Relaxed structures: SnGeSe2

In a sheet of SnGeSe2, every Ge atom was replaced by Cd, Hg or Pb. Each began in the structure of SnGeSe2, and the atoms and the in-plane lattice relaxed within its symmetry.

A sheet of SnGeSe2, relaxed in PBE (GPAW):
4
Lattice="4.4302 0 0 0 4.1063 0 0 0 15.9728" pbc="T T F"
Sn 1.509 2.053 6.7
Se 3.474 0 6.809
Ge 3.837 0 9.331
Se 1.139 2.053 9.392

A sheet of SnCdSe2, unstable to distortion according to a learned potential, relaxed in PBE (GPAW):
4
Lattice="4.5333 0 0 0 4.2851 0 0 0 15.7785" pbc="T T F"
Se 3.242 0 6.581
Sn 1.422 2.143 6.658
Cd 4.305 0 8.979
Se 1.221 2.143 9.46

A sheet of SnHgSe2, relaxed in PBE (GPAW):
4
Lattice="4.0905 0 0 0 4.0382 0 0 0 15.8035" pbc="T T F"
Se 3.321 0 6.218
Sn 1.276 2.019 6.671
Hg 3.321 0 9.382
Se 1.276 2.019 9.457

A sheet of SnPbSe2, relaxed in PBE (GPAW):
4
Lattice="4.4174 0 0 0 4.3442 0 0 0 15.8643" pbc="T T F"
Se 3.465 0 6.568
Sn 1.515 2.172 6.594
Se 1.315 2.172 9.327
Pb 3.634 0 9.363

A sheet of SnCdSe2, held on the lattice of SnGeSe2, relaxed in PBE (GPAW):
4
Lattice="4.4181 0 0 0 4.1085 0 0 0 15.9728" pbc="T T F"
Se 3.271 0 6.65
Sn 1.367 2.054 6.788
Cd 4.033 0 9.185
Se 1.261 2.054 9.609
